Relaxed structures: Li4GeS3O

In Li4GeS3O, one Ge atom in 4 was replaced by Al or Ga. All runs used one cell of 36 atoms, in which the atoms and the lattice relaxed.

Al substituting for Ge in Li4GeS3O (Cmc21), 1 in 4, spin-polarized, relaxed in PBE (VASP):
36
Lattice="0 8.8097 0.0189 -9.6224 0 0 4.8112 -4.3892 6.9512" pbc="T T T"
O -4.811 2.549 0.009
S 0 1.598 0.09
O 0 6.985 0.074
S -4.811 5.992 0.151
Li -8.331 6.347 1.455
Li -1.291 6.347 1.455
Li -6.101 1.979 1.568
Li -3.521 1.979 1.568
S -6.702 -0.402 1.831
S -2.92 -0.402 1.831
S -7.731 3.973 1.811
S -1.892 3.973 1.811
Ge 0 2.8 1.959
Ge -4.811 7.246 1.994
Li -1.361 0.316 3.51
Li 1.361 0.316 3.51
O 0 1.836 3.5
Li -6.156 4.769 3.463
Li -3.466 4.769 3.463
O -4.811 6.288 3.537
S 0 -1.628 3.55
S -4.811 2.83 3.564
Li -6.136 -1.879 4.972
Li -3.487 -1.879 4.972
Li -1.344 2.446 4.977
Li 1.344 2.446 4.977
S -2.898 0.465 5.306
S 2.898 0.465 5.306
S -1.896 4.824 5.306
S 1.896 4.824 5.306
Ge 0 -2.824 5.43
Al -4.811 1.663 5.511
Li -1.364 -0.364 6.9
Li 1.364 -0.364 6.9
Li -3.471 4.052 6.957
Li 3.471 4.052 6.957

Ga substituting for Ge in Li4GeS3O (Cmc21), 1 in 4, spin-polarized, relaxed in PBE (VASP):
36
Lattice="0 8.816 0.0226 -9.6335 0 0 4.8167 -4.3892 6.9699" pbc="T T T"
O -4.817 2.546 0.013
S 0 1.607 0.092
O 0 7.017 0.133
S -4.817 5.998 0.161
Li -8.346 6.358 1.478
Li -1.288 6.358 1.478
Li -6.109 1.975 1.566
Li -3.524 1.975 1.566
S -6.705 -0.402 1.835
S -2.928 -0.402 1.835
S -7.741 3.983 1.817
S -1.893 3.983 1.817
Ge 0 2.812 1.961
Ge -4.817 7.249 2.007
Li -1.357 0.325 3.499
Li 1.357 0.325 3.499
O 0 1.844 3.5
S -4.817 2.844 3.54
Li -6.169 4.776 3.477
Li -3.464 4.776 3.477
S 0 -1.623 3.573
O -4.817 6.294 3.552
Li -6.146 -1.887 4.989
Li -3.487 -1.887 4.989
Li -1.342 2.447 4.984
Li 1.342 2.447 4.984
S -2.868 0.448 5.311
S 2.868 0.448 5.311
S -1.896 4.827 5.328
S 1.896 4.827 5.328
Ge 0 -2.822 5.449
Ga -4.817 1.638 5.494
Li -1.361 -0.362 6.936
Li 1.361 -0.362 6.936
Li -3.478 4.058 6.986
Li 3.478 4.058 6.986
